Triclinic AgBiW2O8 from first principles

This crystal was modelled from CuBiW2O8 (P1) by replacing Cu by Ag.

The geometry is from PBEsol (420 eV cutoff) under symmetry constraints. Values from the hybrid HSE06 and the machine-learned potential PET-MAD-S 1.6+D3(BJ) follow a separate relaxation.

Computing times, on virtual CPUs of a shared AMD EPYC server
Method | k-points | One run
PBEsol | 5×4×5 | 56 s on 1 CPU
r2SCAN | 5×4×5 | 39 s on 1 CPU
HSEsol | 3×3×3 | 68 s on 1 CPU
HSE06 | 3×3×3 | 58 s on 1 CPU
PET-MAD-S 1.6+D3(BJ) | n/a | under 1 s on 1 CPU
One run is the wall time to compute the 12-atom cell from scratch, at fixed geometry with those k-points, plus any analysis of its bands, orbitals and charges, which differs between methods. Semilocal runs correct the energies, forces and stresses of HSEsol and HSE06 for a coarse k-mesh, and a single run's time leaves them out.

Spin-orbit coupling is left out of the properties listed below, though the crystal holds Bi and W. The HSE06 k-mesh is coarse, which can put its gap about 0.05 eV off.

The crystal is triclinic (P-1). Its primitive cell in extended XYZ format, in Å:
12
Lattice="5.1005 -0.1498 -0.0061 -0.1528 -2.3662 -5.4397 -2.5283 5.9042 -0.0329" pbc="T T T"
O -1.702 2.438 -3.656
O 0.494 2.022 -5.15
O 1.375 0.53 -2.825
O 1.823 1.363 -0.323
O 0.942 2.855 -2.648
O 4.019 0.946 -1.816
O 3.086 3.704 -1.184
O -0.769 -0.32 -4.288
Ag -0.106 4.644 -2.753
W -0.132 1.227 -3.671
W 2.449 2.158 -1.801
Bi 2.368 3.386 -5.475

At 0 K, PBEsol finds a vibration that is very soft or unstable.

Property | Method and value
Band gap (eV) | PBEsol gives 1.50, HSE06 gives 2.91
Formation energy (eV/atom) | PBEsol gives −1.745, HSE06 gives −1.673
Volume per atom (Å³) | PBEsol gives 13.52, HSE06 gives 13.76, PET-MAD-S 1.6+D3(BJ) gives 13.30
Bulk modulus (GPa) | PBEsol gives 87, HSE06 gives 90, PET-MAD-S 1.6+D3(BJ) gives 81
Harmonic-mean electron mass (m_e) | PBEsol gives 1.002, HSE06 gives 0.923
Harmonic-mean hole mass (m_e) | PBEsol gives 1.78, HSE06 gives 1.71

In PBEsol the gap is indirect; the valence edge is mainly Ag d and O p; the conduction edge is mainly W d and Bi p.